Relaxed structures: WGeSi

Films of WGeSi with (110) faces were cut to different thicknesses. Each has the bulk's composition, and bare surfaces. The in-plane lattice was held at the bulk's, and all atoms relaxed.

The (110) surface of WGeSi (I4mm), 4.6 Å film, relaxed in PBE (GPAW):
6
Lattice="4.6625 0.0006 0 -2.3175 4.0293 0 0 0 15.3241" pbc="T T F"
Ge 1.213 0.697 6.148
Si 1.122 3.327 6.467
W -1.149 2.021 6.816
W 0.01 0.006 8.508
Si 2.281 1.312 8.857
Ge 0.054 2.712 9.176
